Trigonal Ti2PtS4Se2 from first principles

This crystal was modelled from Sn2PtS4Se2 (P-3m1; itself made from SnS2 by substitution) by replacing Sn by Ti.

The geometry is from rev-vdW-DF2 (VASP, 500 eV cutoff) under symmetry constraints. Single-point runs followed with r2SCAN+rVV10 (VASP). Values from LDA (GPAW) follow a separate relaxation.

Computing times, on virtual CPUs of a shared server
Method | k-points | One run
rev-vdW-DF2 (VASP) | 9×9×2 | not given
LDA (GPAW) | 9×9×2 | 80 s on 2 CPUs
r2SCAN+rVV10 (VASP) | 9×9×2 | not given
One run is the wall time to compute the 9-atom cell from scratch, at fixed geometry with those k-points, plus any analysis of its bands, orbitals and charges, which differs between methods.

The density of states is a broadened average over interpolated bands, and can be 20% or more from the value at the Fermi level itself. The formation energy's elemental references include the S8 molecule.

The crystal is trigonal (P-3m1). Its primitive cell in extended XYZ format, in Å:
9
Lattice="3.4941 0 0 -1.747 3.0259 0 0 0 16.9496" pbc="T T T"
S 0 2.017 1.273
S 1.747 1.009 4.033
S 0 2.017 12.917
S 1.747 1.009 15.676
Se 0 2.017 6.977
Se 1.747 1.009 9.973
Ti 0 0 5.369
Ti 0 0 11.581
Pt 0 0 0

Property | Method and value
Formation energy (eV/atom) | rev-vdW-DF2 gives −1.033
Volume per atom (Å³) | rev-vdW-DF2 gives 19.91, LDA gives 18.26
Density of states at E_F (states/eV per atom) | rev-vdW-DF2 gives 0.19, r2SCAN+rVV10 gives 0.11, LDA gives 0.24

It has no band gap in rev-vdW-DF2, and the states at the Fermi level are mainly Ti d.